Relaxed structures: Hf4NiGe

One point defect at a time was put into Hf4NiGe: Ge-on-Ni antisite; Hf-on-Ni antisite. The perfect cell has 24 atoms. Its lattice was held, and the atoms relaxed.

A neutral Ge-on-Ni antisite in Hf4NiGe (I422), 24-atom cell, relaxed in r2SCAN:
{"group": "I422", "cell": {"a": 9.151, "c": 10.654}, "sites": [["Ge", "2a", 0, 0, 0], ["Ge", "4c", 0, 0.5, 0], ["Ge", "4e", 0, 0, 0.2581], ["Hf", "16k", 0.0906, 0.2518, 0.3759], ["Hf", "16k", 0.0924, 0.2516, 0.8749], ["Ni", "2b", 0, 0, 0.5], ["Ni", "4d", 0, 0.5, 0.25]]}

A neutral Ge-on-Ni antisite in Hf4NiGe (I422), 24-atom cell, relaxed in PBEsol:
{"group": "I422", "cell": {"a": 9.105, "c": 10.496}, "sites": [["Ge", "2a", 0, 0, 0], ["Ge", "4c", 0, 0.5, 0], ["Ge", "4e", 0, 0, 0.2578], ["Hf", "16k", 0.0912, 0.2517, 0.3759], ["Hf", "16k", 0.0928, 0.2517, 0.8744], ["Ni", "2b", 0, 0, 0.5], ["Ni", "4d", 0, 0.5, 0.25]]}

A neutral Hf-on-Ni antisite in Hf4NiGe (I422), 24-atom cell, relaxed in r2SCAN:
{"group": "I422", "cell": {"a": 9.151, "c": 10.654}, "sites": [["Ge", "4c", 0, 0.5, 0], ["Ge", "4e", 0, 0, 0.2573], ["Hf", "2a", 0, 0, 0], ["Hf", "16k", 0.0915, 0.2601, 0.8671], ["Hf", "16k", 0.092, 0.2502, 0.3768], ["Ni", "2b", 0, 0, 0.5], ["Ni", "4d", 0, 0.5, 0.25]]}

A neutral Hf-on-Ni antisite in Hf4NiGe (I422), 24-atom cell, relaxed in PBEsol:
{"group": "I422", "cell": {"a": 9.105, "c": 10.496}, "sites": [["Ge", "4c", 0, 0.5, 0], ["Ge", "4e", 0, 0, 0.2594], ["Hf", "2a", 0, 0, 0], ["Hf", "16k", 0.0913, 0.2588, 0.8672], ["Hf", "16k", 0.0929, 0.2507, 0.3773], ["Ni", "2b", 0, 0, 0.5], ["Ni", "4d", 0, 0.5, 0.25]]}
